Crystal record: LaAs2P (Pm)

The starting structure is a calculated one from the Alexandria database (agm004354934).

How was it computed?
r2SCAN: meta-GGA DFT (VASP), gave the structure
PBEsol: plane-wave DFT (VASP), relaxed for itself
PET-OMat-S: machine-learned potential, relaxed for itself

Computing times, on virtual CPUs of a shared Intel Xeon server
Method | k-points | One run
r2SCAN (VASP) | 10×9×7 | not given
r2SCAN (GPAW) | 10×9×7 | 3.1 min on 8 CPUs
PBEsol (VASP) | 10×9×7 | not given
MS2 (VASP) | 10×9×7 | not given
HSE06 (VASP) | 10×8×6 | not given
HSEsol (VASP) | 5×5×4 | not given
PET-OMat-S | n/a | under 1 s on 1 CPU
One run is the wall time to compute the 4-atom cell from scratch, at fixed geometry with those k-points, plus any analysis of its bands, orbitals and charges, which differs between methods. HSE06 (VASP) takes its exact exchange from every second k-point along each axis.

The formation energy's elemental references include orthorhombic P.

Where are the atoms?
data_LaAs2P
_symmetry_space_group_name_H-M 'Pm'
_symmetry_Int_Tables_number 6
_cell_length_a 4.236
_cell_length_b 4.034
_cell_length_c 5.923
_cell_angle_alpha 90
_cell_angle_beta 110.02
_cell_angle_gamma 90
loop_
_atom_site_label
_atom_site_fract_x
_atom_site_fract_y
_atom_site_fract_z
P1 0.448 0.5 0.8742
As1 0.7156 0 0.4303
As2 0.3685 0.5 0.4725
La1 0.9999 0 0.0016

What is known of its stability?
At 0 K, PET-OMat-S finds no imaginary vibration in a supercell of 32 atoms.

What does the calculation predict?
Property | r2SCAN | PBEsol | PET-OMat-S
Formation energy (eV/atom) | −0.919 | −0.785 | −0.777
Volume per atom (Å³) | 23.77 | 22.71 | 23.85
Bulk modulus (GPa) | n/a | n/a | 60

It has no band gap in r2SCAN.